Relaxed structures: Pb5SnSe4Te2

In Pb5SnSe4Te2, every Pb atom was replaced by Zn, Cd or Hg. Each began in the structure of Pb5SnSe4Te2, and the atoms and the lattice relaxed within its symmetry.

Pb5SnSe4Te2 (Pm), unstable to distortion according to a learned potential, relaxed in r2SCAN (VASP):
{"group": "Pm", "cell": {"a": 7.341, "b": 3.996, "c": 12.732, "beta": 90.04}, "sites": [["Pb", "1a", 0.031, 0, 0.0319], ["Pb", "1a", 0.031, 0, 0.7181], ["Pb", "1a", 0.5353, 0, 0.875], ["Pb", "1a", 0.5618, 0, 0.2068], ["Pb", "1a", 0.5618, 0, 0.5432], ["Se", "1b", 0.2069, 0.5, 0.875], ["Se", "1b", 0.7023, 0.5, 0.0377], ["Se", "1b", 0.7024, 0.5, 0.7123], ["Se", "1b", 0.7218, 0.5, 0.375], ["Sn", "1a", 0.0291, 0, 0.375], ["Te", "1b", 0.2083, 0.5, 0.5408], ["Te", "1b", 0.2083, 0.5, 0.2091]]}

Hg5SnSe4Te2 (Pm), held on the lattice of Pb5SnSe4Te2, relaxed in PBEsol (Quantum ESPRESSO):
{"group": "Pm", "cell": {"a": 7.209, "b": 3.953, "c": 12.532, "beta": 90.06}, "sites": [["Hg", "1a", 0.0257, 0, 0.6538], ["Hg", "1a", 0.0887, 0, 0.9385], ["Hg", "1a", 0.3809, 0, 0.2617], ["Hg", "1a", 0.5063, 0, 0.6316], ["Hg", "1a", 0.5846, 0, 0.9498], ["Se", "1b", 0.158, 0.5, 0.3424], ["Se", "1b", 0.2791, 0.5, 0.703], ["Se", "1b", 0.33, 0.5, 0.0073], ["Se", "1b", 0.8345, 0.5, 0.8909], ["Sn", "1a", 0.8747, 0, 0.3566], ["Te", "1b", 0.6663, 0.5, 0.2143], ["Te", "1b", 0.7714, 0.5, 0.5501]]}

Hg5SnSe4Te2 (Pm), held on the lattice of Pb5SnSe4Te2, relaxed in r2SCAN (VASP):
{"group": "Pm", "cell": {"a": 7.342, "b": 3.996, "c": 12.73, "beta": 90.04}, "sites": [["Hg", "1a", 0.4478, 0, 0.9481], ["Hg", "1a", 0.4836, 0, 0.6281], ["Hg", "1a", 0.5987, 0, 0.264], ["Hg", "1a", 0.9444, 0, 0.946], ["Hg", "1a", 0.9579, 0, 0.6437], ["Se", "1b", 0.1954, 0.5, 0.8947], ["Se", "1b", 0.6993, 0.5, 0.0058], ["Se", "1b", 0.7133, 0.5, 0.6971], ["Se", "1b", 0.8255, 0.5, 0.3443], ["Sn", "1a", 0.103, 0, 0.3551], ["Te", "1b", 0.2179, 0.5, 0.5525], ["Te", "1b", 0.3133, 0.5, 0.2207]]}
